Relaxed structures: MgZnO2

The Mg and Zn atoms of MgZnO2 were arranged in different patterns on the sites that they share. All patterns used one cell of 16 atoms with 8 of these sites, and the atoms and the lattice relaxed.

MgZnO2 (C2), relaxed in PBEsol (VASP):
{"group": "C2", "cell": {"a": 10.4, "b": 6.002, "c": 5.192, "beta": 109.47}, "sites": [["Mg", "2a", 0, 0.367, 0], ["Mg", "2b", 0, 0.6191, 0.5], ["Mg", "4c", 0.2489, 0.8683, 0.4949], ["O", "4c", 0.124, 0.3713, 0.7489], ["O", "4c", 0.1249, 0.8659, 0.7449], ["O", "4c", 0.125, 0.615, 0.2564], ["O", "4c", 0.1262, 0.1209, 0.2516], ["Zn", "2a", 0, 0.8681, 0], ["Zn", "2b", 0, 0.1188, 0.5], ["Zn", "4c", 0.2492, 0.1182, 0.9946]]}
